Mg4Zn3NiO8 (P3m1)

This crystal was built from ZnO (P63mc) by making a 1 + 1 superlattice of Zn and Mg (0001) planes, then replacing 25% of the Zn by Ni in an ordered pattern.

Structure relaxed by r2SCAN in our DFT code. Also run on that structure: AM05+U (VASP; U = 5.3 eV on Ni d, U = 5 eV on Zn d). Relaxed separately: PBEsol (our DFT code).

Computing times, on virtual CPUs of a shared AMD EPYC server
Method | k-points | One run
r2SCAN (our DFT code) | 6×5×5 | 2.4 min on 1 CPU
PBEsol (our DFT code) | 6×5×5 | 1.7 min on 1 CPU
AM05+U (VASP) | 6×5×5 | not given
r2SCAN (our DFT code, second run) | 6×5×5 | 2 min on 1 CPU
HSE06 (VASP) | 3×3×3 | not given
PBEsol+DMFT (w2dynamics) | 6×6×6 | not given
One run is the wall time to compute the 16-atom cell from scratch, at fixed geometry with those k-points, plus any analysis of its bands, orbitals and charges, which differs between methods. DMFT's k-points and times are for primitive cells, which can have fewer atoms, and one run covers its bands and all the iterations of its loop.

The spins were started parallel, and another order may lie lower. A review of the runs doubts the band gap and formation energy from r2SCAN (our DFT code) and r2SCAN (our DFT code, second run), as the run may have ended in a false, metastable or unconverged electronic or spin state.

{"space_group": "P3m1 (No. 156)", "abc_angstrom": [6.546, 6.546, 5.072], "angles": [90, 90, 120], "sites": [["O", "3d", 0.334, 0.167, 0.3837], ["O", "1b", 0.3333, 0.6667, 0.3827], ["O", "1a", 0, 0, 0.8838], ["O", "3d", 0.0002, 0.5001, 0.888], ["Mg", "3d", 0.3332, 0.1666, 0.9902], ["Mg", "1b", 0.3333, 0.6667, 0.992], ["Ni", "1a", 0, 0, 0.4938], ["Zn", "3d", 0.0002, 0.5001, 0.4979]]}

Property | r2SCAN | PBEsol | AM05+U
Band gap (eV) | 0.00 | 0.00 | 1.82
Formation energy (eV/atom) | −2.116 | −1.908 | n/a
Spin moment per atom (μB) | 0.12 | 0.13 | 0.12
Volume per atom (Å³) | 11.76 | 11.75 | n/a

It has no band gap in r2SCAN, and the states at the Fermi level are mainly Ni d. The hybrid HISS in our DFT code has no result, as its electronic state failed the program's own checks. The hybrid HSE06 in our DFT code has no result, as its electronic state failed the program's own checks. Dynamical mean-field theory (PBEsol+DMFT in w2dynamics; U = 8.9 eV and J = 0.93 eV on Ni d; a static U of 8 eV on O p) describes the paramagnet at 600 K. Such results depend on U and J, and a gap is typically 0.6 eV off. The paramagnet is an insulator, whose gap is set by a wide band with few states. It has a gap of about 3.3 eV and unscreened d moments of up to 1.9 μB.

At 0 K, the machine-learned potential SevenNet-0 finds no imaginary vibration in a supercell of 32 atoms.